Relaxed structures: In3GaAs4

Biaxial strain was applied to In3GaAs4 in the (0001) plane. Positive strain is tensile. Indices refer to the conventional cell of the ordered crystal (R3m). On the cubic axes of the simpler crystal in which Ga and In aren't told apart, (0001) is of the type {111}. The atoms and the rest of the lattice relaxed, so that the only stress is the imposed one.

In3GaAs4 (R3m), -0.8% biaxial strain in the (0001) plane, relaxed in r2SCAN (our DFT code):
{"group": "R3m", "cell": {"a": 4.21, "c": 41.836}, "sites": [["As", "3a", 0, 0, 0.2464], ["As", "3a", 0, 0, 0.5033], ["As", "3a", 0, 0, 0.7507], ["As", "3a", 0, 0, 0.9985], ["Ga", "3a", 0, 0, 0.1878], ["In", "3a", 0, 0, 0.44], ["In", "3a", 0, 0, 0.6878], ["In", "3a", 0, 0, 0.9355]]}

In3GaAs4 (R3m), -0.8% biaxial strain in the (0001) plane, relaxed in PBEsol (our DFT code):
{"group": "R3m", "cell": {"a": 4.198, "c": 41.703}, "sites": [["As", "3a", 0, 0, 0.2464], ["As", "3a", 0, 0, 0.5033], ["As", "3a", 0, 0, 0.7507], ["As", "3a", 0, 0, 0.9985], ["Ga", "3a", 0, 0, 0.1877], ["In", "3a", 0, 0, 0.44], ["In", "3a", 0, 0, 0.6878], ["In", "3a", 0, 0, 0.9356]]}

In3GaAs4 (R3m), -0.8% biaxial strain in the (0001) plane, relaxed in LDA (VASP):
{"group": "R3m", "cell": {"a": 4.163, "c": 41.356}, "sites": [["As", "3a", 0, 0, 0.0015], ["As", "3a", 0, 0, 0.2493], ["As", "3a", 0, 0, 0.4967], ["As", "3a", 0, 0, 0.7536], ["Ga", "3a", 0, 0, 0.8124], ["In", "3a", 0, 0, 0.0644], ["In", "3a", 0, 0, 0.3122], ["In", "3a", 0, 0, 0.5599]]}

In3GaAs4 (R3m), +0.8% biaxial strain in the (0001) plane, relaxed in r2SCAN (our DFT code):
{"group": "R3m", "cell": {"a": 4.278, "c": 41.465}, "sites": [["As", "3a", 0, 0, 0.0011], ["As", "3a", 0, 0, 0.249], ["As", "3a", 0, 0, 0.4965], ["As", "3a", 0, 0, 0.7532], ["Ga", "3a", 0, 0, 0.8124], ["In", "3a", 0, 0, 0.0648], ["In", "3a", 0, 0, 0.3126], ["In", "3a", 0, 0, 0.5604]]}

In3GaAs4 (R3m), +0.8% biaxial strain in the (0001) plane, relaxed in PBEsol (our DFT code):
{"group": "R3m", "cell": {"a": 4.265, "c": 41.315}, "sites": [["As", "3a", 0, 0, 0.0011], ["As", "3a", 0, 0, 0.249], ["As", "3a", 0, 0, 0.4965], ["As", "3a", 0, 0, 0.7531], ["Ga", "3a", 0, 0, 0.8125], ["In", "3a", 0, 0, 0.0647], ["In", "3a", 0, 0, 0.3126], ["In", "3a", 0, 0, 0.5604]]}

In3GaAs4 (R3m), +0.8% biaxial strain in the (0001) plane, relaxed in LDA (VASP):
{"group": "R3m", "cell": {"a": 4.23, "c": 40.962}, "sites": [["As", "3a", 0, 0, 0.0011], ["As", "3a", 0, 0, 0.249], ["As", "3a", 0, 0, 0.4965], ["As", "3a", 0, 0, 0.7532], ["Ga", "3a", 0, 0, 0.8126], ["In", "3a", 0, 0, 0.0648], ["In", "3a", 0, 0, 0.3126], ["In", "3a", 0, 0, 0.5604]]}

In3GaAs4 (R3m), +1.6% biaxial strain in the (0001) plane, relaxed in r2SCAN (our DFT code):
{"group": "R3m", "cell": {"a": 4.312, "c": 41.289}, "sites": [["As", "3a", 0, 0, 0.247], ["As", "3a", 0, 0, 0.5036], ["As", "3a", 0, 0, 0.7512], ["As", "3a", 0, 0, 0.9991], ["Ga", "3a", 0, 0, 0.1875], ["In", "3a", 0, 0, 0.4394], ["In", "3a", 0, 0, 0.6872], ["In", "3a", 0, 0, 0.9351]]}

In3GaAs4 (R3m), +1.6% biaxial strain in the (0001) plane, relaxed in PBEsol (our DFT code):
{"group": "R3m", "cell": {"a": 4.299, "c": 41.117}, "sites": [["As", "3a", 0, 0, 0.0009], ["As", "3a", 0, 0, 0.2488], ["As", "3a", 0, 0, 0.4964], ["As", "3a", 0, 0, 0.7529], ["Ga", "3a", 0, 0, 0.8126], ["In", "3a", 0, 0, 0.0649], ["In", "3a", 0, 0, 0.3128], ["In", "3a", 0, 0, 0.5606]]}

In3GaAs4 (R3m), +1.6% biaxial strain in the (0001) plane, relaxed in LDA (VASP):
{"group": "R3m", "cell": {"a": 4.264, "c": 40.761}, "sites": [["As", "3a", 0, 0, 0.0009], ["As", "3a", 0, 0, 0.2488], ["As", "3a", 0, 0, 0.4963], ["As", "3a", 0, 0, 0.7529], ["Ga", "3a", 0, 0, 0.8127], ["In", "3a", 0, 0, 0.0649], ["In", "3a", 0, 0, 0.3128], ["In", "3a", 0, 0, 0.5606]]}

In3GaAs4 (R3m), +1.6% biaxial strain in the (0001) plane, other dimensions held, relaxed in r2SCAN (our DFT code):
{"group": "R3m", "cell": {"a": 4.312, "c": 41.65}, "sites": [["As", "3a", 0, 0, 0.2469], ["As", "3a", 0, 0, 0.5035], ["As", "3a", 0, 0, 0.751], ["As", "3a", 0, 0, 0.9989], ["Ga", "3a", 0, 0, 0.1877], ["In", "3a", 0, 0, 0.4395], ["In", "3a", 0, 0, 0.6873], ["In", "3a", 0, 0, 0.9352]]}

In3GaAs4 (R3m), +1.6% biaxial strain in the (0001) plane, other dimensions held, relaxed in PBEsol (our DFT code):
{"group": "R3m", "cell": {"a": 4.299, "c": 41.507}, "sites": [["As", "3a", 0, 0, 0.001], ["As", "3a", 0, 0, 0.2489], ["As", "3a", 0, 0, 0.4965], ["As", "3a", 0, 0, 0.753], ["Ga", "3a", 0, 0, 0.8125], ["In", "3a", 0, 0, 0.0648], ["In", "3a", 0, 0, 0.3127], ["In", "3a", 0, 0, 0.5605]]}

In3GaAs4 (R3m), +1.6% biaxial strain in the (0001) plane, other dimensions held, relaxed in LDA (VASP):
{"group": "R3m", "cell": {"a": 4.264, "c": 41.166}, "sites": [["As", "3a", 0, 0, 0.001], ["As", "3a", 0, 0, 0.2489], ["As", "3a", 0, 0, 0.4965], ["As", "3a", 0, 0, 0.7531], ["Ga", "3a", 0, 0, 0.8125], ["In", "3a", 0, 0, 0.0648], ["In", "3a", 0, 0, 0.3127], ["In", "3a", 0, 0, 0.5605]]}
